Relaxed structures: BiAlB2O6

Shear strain was applied to BiAlB2O6 between [100] and [010]. The strain is the decrease of the right angle between them, in hundredths of a radian. Indices refer to the conventional cell of the ordered crystal (C2). Only the atoms relaxed in the strained cells.

BiAlB2O6 (C2), +1.12% shear strain between [100] and [010], relaxed in PBEsol (VASP):
10
Lattice="3.6451 -2.8434 0.0004 3.6772 2.8844 0.0004 -1.898 -0.0106 6.7179" pbc="T T T"
O 4.987 1.151 0.759
B 4.967 0.354 1.883
O 2.396 2.292 1.936
O 4.069 0.312 2.883
Al 2.72 1.282 3.365
O 1.375 0.306 3.847
O -0.604 -0.582 4.778
B 0.462 0.335 4.835
O 0.429 1.139 5.955
Bi 1.76 2.616 6.71

BiAlB2O6 (C2), +2.25% shear strain between [100] and [010], relaxed in PBEsol (VASP):
10
Lattice="3.6289 -2.8227 0.0004 3.6934 2.9051 0.0004 -1.898 -0.0214 6.7179" pbc="T T T"
O 4.983 1.172 0.756
B 4.969 0.379 1.883
O 2.419 2.303 1.934
O 4.079 0.33 2.889
Al 2.728 1.298 3.37
O 1.385 0.318 3.853
O -0.597 -0.582 4.776
B 0.465 0.341 4.835
O 0.426 1.148 5.953
Bi 1.757 2.625 6.701

BiAlB2O6 (C2), +3.38% shear strain between [100] and [010], relaxed in PBEsol (VASP):
10
Lattice="3.6128 -2.802 0.0004 3.7096 2.9257 0.0004 -1.898 -0.0321 6.7179" pbc="T T T"
O 4.979 1.193 0.754
B 4.971 0.403 1.882
O 2.441 2.313 1.932
O 4.089 0.348 2.895
Al 2.736 1.314 3.376
O 1.396 0.331 3.86
O -0.59 -0.582 4.774
B 0.467 0.347 4.835
O 0.422 1.157 5.95
Bi 1.754 2.635 6.693
